Mg6Zn2CN (P4/mmm)

This crystal was modelled from Mn6Zn2BN (P4/mmm; itself made from Mn3ZnC by substitution) by replacing Mn by Mg, then replacing B by C.

We optimised the atoms and lattice with plane-wave PBE, keeping the symmetry. For comparison we relaxed it with the machine-learned potential PET-OMat-S.

Computing times, on virtual CPUs of a shared Intel Xeon (Granite Rapids) server
Method | k-points | One run
PBE | 7×7×4 | 39 s on 1 CPU
PET-OMat-S | n/a | under 1 s on 1 CPU
One run is the wall time to compute the 10-atom cell from scratch, at fixed geometry with those k-points, plus any analysis of its bands, orbitals and charges, which differs between methods.

The density of states is a broadened average over interpolated bands, and can be 20% or more from the value at the Fermi level itself. PBE: This metal's shear constants change too much with the k-mesh or smearing to give. The formation energy's elemental references include diamond-cubic C.

The crystal is tetragonal (P4/mmm). Its primitive cell in extended XYZ format, in Å:
10
Lattice="4.3507 0 0 0 4.3507 0 0 0 8.7095" pbc="T T T"
C 2.175 2.175 0
N 2.175 2.175 4.355
Mg 2.175 2.175 6.503
Mg 2.175 0 0
Mg 0 2.175 0
Mg 2.175 2.175 2.207
Mg 2.175 0 4.355
Mg 0 2.175 4.355
Zn 0 0 6.47
Zn 0 0 2.239

Property | PBE | PET-OMat-S
Formation energy (eV/atom) | −0.071 | −0.097
Volume per atom (Å³) | 16.49 | 16.39
Bulk modulus (GPa) | 65 | 68
Density of states at E_F (states/eV per atom) | 0.33 | n/a
Highest phonon at Γ (cm⁻¹) | 584 | 587

It has no band gap in PBE, and the states at the Fermi level are mainly Mg s and C p.

At 0 K, PBE finds no imaginary vibration at the zone centre.